Computed properties of Pb6SeS2Te3 (Cm)

Pb6SeS2Te3 was derived from Pb2SeTe (Cm; itself made from PbTe by substitution) by replacing 66.7% of the Se by S in an ordered pattern.

Structure relaxed by r2SCAN in the program VASP. Also run on that structure: the hybrid PBE0@PBE (GPAW). Relaxed separately: PBEsol (VASP).

Computing times, on virtual CPUs of a shared Intel Xeon server
Method | k-points | One run
r2SCAN (VASP) | 6×4×6 | not given
r2SCAN (GPAW) | 6×4×6 | 14 min on 8 CPUs
PBEsol (VASP) | 6×4×6 | not given
GLLB-SC (GPAW) | 6×4×6 | 3.2 min on 6 CPUs
PBE0@PBE (GPAW) | 3×2×3 | 7.9 min on 4 CPUs
One run is the wall time to compute the 12-atom cell from scratch, at fixed geometry with those k-points, plus any analysis of its bands, orbitals and charges, which differs between methods.

The PBE0@PBE k-mesh misses a band edge, which was reached by a step of 0.11 eV along the r2SCAN bands. Spin-orbit coupling is left out of the properties listed below, though the crystal holds Pb and Te. The formation energy's elemental references include the S8 molecule.

Method | Band gap (eV) | Formation energy (eV/atom) | Volume per atom (Å³) | Harmonic-mean hole mass (m_e)
r2SCAN | 0.92 | −0.569 | 31.36 | 0.18
PBE0@PBE | 1.57 | n/a | n/a | n/a
PBEsol | 0.46 | −0.437 | 29.85 | n/a

In r2SCAN the gap is indirect; the valence edge is mainly Te p and Pb s.

At 0 K, the machine-learned potential PET-MAD-S 1.6 finds a vibration that is very soft or unstable. Its r2SCAN energy of mixing from Pb2SeTe and Pb2STe in the Cm structure is +4 meV/atom.

The crystal is monoclinic (Cm). Its primitive cell in extended XYZ format, in Å:
12
Lattice="0 -4.4473 0 -2.6181 0 7.3103 -8.9813 2.2237 -7.2459" pbc="T T T"
Se -11.555 -2.224 0.053
S -3.668 -2.224 0.001
S -1.301 -2.224 3.47
Te -7.832 0 -0.105
Te -5.088 0 3.647
Te -6.328 -2.224 -3.577
Pb -2.5 0 1.844
Pb -6.488 -2.224 1.819
Pb -7.892 0 -5.345
Pb -3.973 -2.224 5.72
Pb -5.001 0 -1.561
Pb -9.279 -2.224 -1.925